Relaxed structures: Fe2Co3Pd4

In Fe2Co3Pd4, every Co atom was replaced by Mn or Ni. Each began in the structure of Fe2Co3Pd4, and the atoms and the lattice relaxed within its symmetry.

Fe2Mn3Pd4 (C2/m), spin-polarized, not the ground state, relaxed in r2SCAN:
{"group": "C2/m", "cell": {"a": 8.251, "b": 3.976, "c": 8.142, "beta": 101.06}, "sites": [["Fe", "4i", 0.1693, 0.5, 0.2226], ["Mn", "2a", 0, 0, 0], ["Mn", "4i", 0.1652, 0.5, 0.5595], ["Pd", "4i", 0.0067, 0, 0.3267], ["Pd", "4i", 0.1679, 0.5, 0.8896]]}

Fe2Ni3Pd4 (C2/m), spin-polarized, relaxed in r2SCAN:
{"group": "C2/m", "cell": {"a": 8.235, "b": 3.763, "c": 7.869, "beta": 106.25}, "sites": [["Fe", "4i", 0.1737, 0.5, 0.2313], ["Ni", "2a", 0, 0, 0], ["Ni", "4i", 0.1676, 0.5, 0.547], ["Pd", "4i", 0.0073, 0, 0.3341], ["Pd", "4i", 0.1661, 0.5, 0.8886]]}
